Relaxed structures: TaWMo2Se8

Biaxial strain was applied to TaWMo2Se8 in the (0001) plane. Positive strain is tensile. The atoms and the rest of the lattice relaxed, so that the only stress is the imposed one.

TaWMo2Se8 (P3m1), -2% biaxial strain in the (0001) plane, relaxed in PBE+D3(BJ) (VASP):
{"group": "P3m1", "cell": {"a": 3.251, "c": 25.582}, "sites": [["Mo", "1a", 0, 0, 0.3753], ["Mo", "1c", "2/3", "1/3", 0.6247], ["Se", "1a", 0, 0, 0.059], ["Se", "1a", 0, 0, 0.1917], ["Se", "1a", 0, 0, 0.5589], ["Se", "1a", 0, 0, 0.6906], ["Se", "1c", "2/3", "1/3", 0.3095], ["Se", "1c", "2/3", "1/3", 0.4412], ["Se", "1c", "2/3", "1/3", 0.8064], ["Se", "1c", "2/3", "1/3", 0.9428], ["Ta", "1a", 0, 0, 0.8746], ["W", "1c", "2/3", "1/3", 0.1253]]}

TaWMo2Se8 (P3m1), -1% biaxial strain in the (0001) plane, relaxed in PBE+D3(BJ) (VASP):
{"group": "P3m1", "cell": {"a": 3.284, "c": 25.481}, "sites": [["Mo", "1a", 0, 0, 0.3753], ["Mo", "1c", "2/3", "1/3", 0.6245], ["Se", "1a", 0, 0, 0.0594], ["Se", "1a", 0, 0, 0.1917], ["Se", "1a", 0, 0, 0.5589], ["Se", "1a", 0, 0, 0.6902], ["Se", "1c", "2/3", "1/3", 0.3097], ["Se", "1c", "2/3", "1/3", 0.441], ["Se", "1c", "2/3", "1/3", 0.8066], ["Se", "1c", "2/3", "1/3", 0.9426], ["Ta", "1a", 0, 0, 0.8746], ["W", "1c", "2/3", "1/3", 0.1255]]}

TaWMo2Se8 (P3m1), +1% biaxial strain in the (0001) plane, relaxed in PBE+D3(BJ) (VASP):
{"group": "P3m1", "cell": {"a": 3.35, "c": 25.296}, "sites": [["Mo", "1a", 0, 0, 0.3754], ["Mo", "1c", "2/3", "1/3", 0.6242], ["Se", "1a", 0, 0, 0.0602], ["Se", "1a", 0, 0, 0.1914], ["Se", "1a", 0, 0, 0.559], ["Se", "1a", 0, 0, 0.6894], ["Se", "1c", "2/3", "1/3", 0.3102], ["Se", "1c", "2/3", "1/3", 0.4406], ["Se", "1c", "2/3", "1/3", 0.8071], ["Se", "1c", "2/3", "1/3", 0.9421], ["Ta", "1a", 0, 0, 0.8746], ["W", "1c", "2/3", "1/3", 0.1258]]}

TaWMo2Se8 (P3m1), +2% biaxial strain in the (0001) plane, relaxed in PBE+D3(BJ) (VASP):
{"group": "P3m1", "cell": {"a": 3.383, "c": 25.208}, "sites": [["Mo", "1a", 0, 0, 0.3754], ["Mo", "1c", "2/3", "1/3", 0.624], ["Se", "1a", 0, 0, 0.0605], ["Se", "1a", 0, 0, 0.1913], ["Se", "1a", 0, 0, 0.5591], ["Se", "1a", 0, 0, 0.6891], ["Se", "1c", "2/3", "1/3", 0.3104], ["Se", "1c", "2/3", "1/3", 0.4404], ["Se", "1c", "2/3", "1/3", 0.8073], ["Se", "1c", "2/3", "1/3", 0.9419], ["Ta", "1a", 0, 0, 0.8746], ["W", "1c", "2/3", "1/3", 0.1259]]}

TaWMo2Se8 (P3m1), +2% biaxial strain in the (0001) plane, other dimensions held, relaxed in PBE+D3(BJ) (VASP):
{"group": "P3m1", "cell": {"a": 3.383, "c": 25.386}, "sites": [["Mo", "1a", 0, 0, 0.3754], ["Mo", "1c", "2/3", "1/3", 0.6241], ["Se", "1a", 0, 0, 0.0609], ["Se", "1a", 0, 0, 0.1908], ["Se", "1a", 0, 0, 0.5595], ["Se", "1a", 0, 0, 0.6887], ["Se", "1c", "2/3", "1/3", 0.3108], ["Se", "1c", "2/3", "1/3", 0.44], ["Se", "1c", "2/3", "1/3", 0.8077], ["Se", "1c", "2/3", "1/3", 0.9415], ["Ta", "1a", 0, 0, 0.8746], ["W", "1c", "2/3", "1/3", 0.1259]]}
